Orthorhombic Ba2ZrTiS6 from first principles

This crystal was modelled from Ba2ZrTiO6 (Pmm2; itself made from BaTiO3 by substitution) by replacing O by S.

How was it computed?
VASP relaxed the cell in PBE, with PBE PAW potentials (S, Ti_sv, Zr_sv, Ba_sv), a 520 eV cutoff, Gaussian smearing of 0.1 eV. A copy was also relaxed with the machine-learned potential SevenNet-l3i5.

Computing times, on virtual CPUs of a shared server
Method | k-points | One run
PBE (VASP) | 6×3×6 | 5.3 min on 1 CPU
SevenNet-l3i5 | n/a | under 1 s on 1 CPU
One run is the wall time to compute the 10-atom cell from scratch, at fixed geometry with those k-points, plus any analysis of its bands, orbitals and charges, which differs between methods.

A machine-learned potential finds that this structure, once disturbed, distorts and gains at least 20 meV per atom. The formation energy's elemental references include the S8 molecule.

What does the calculation predict?
Method | Band gap (eV) | Formation energy (eV/atom) | Volume per atom (Å³)
PBE | 0.08 | −1.700 | 24.42
SevenNet-l3i5 | n/a | −1.705 | 24.46

What is known of its stability?
At 0 K, SevenNet-l3i5 finds it unstable, with imaginary vibration at the zone centre (down to 86i cm⁻¹).

Where are the atoms?
The crystal is orthorhombic (Pmm2). Its primitive cell in extended XYZ format, in Å:
10
Lattice="4.9585 0 0 0 9.796 0 0 0 5.0274" pbc="T T T"
S 2.479 0 4.692
S 0 2.367 4.75
S 0 0 2.171
S 2.479 4.898 4.744
S 0 7.429 4.75
S 0 4.898 2.185
Ti 0 0 4.412
Zr 0 4.898 4.651
Ba 2.479 2.398 2.122
Ba 2.479 7.398 2.122

Zr has 6 S at 2.47 to 2.56 Å; Ti has 6 S at 2.24 to 2.79 Å.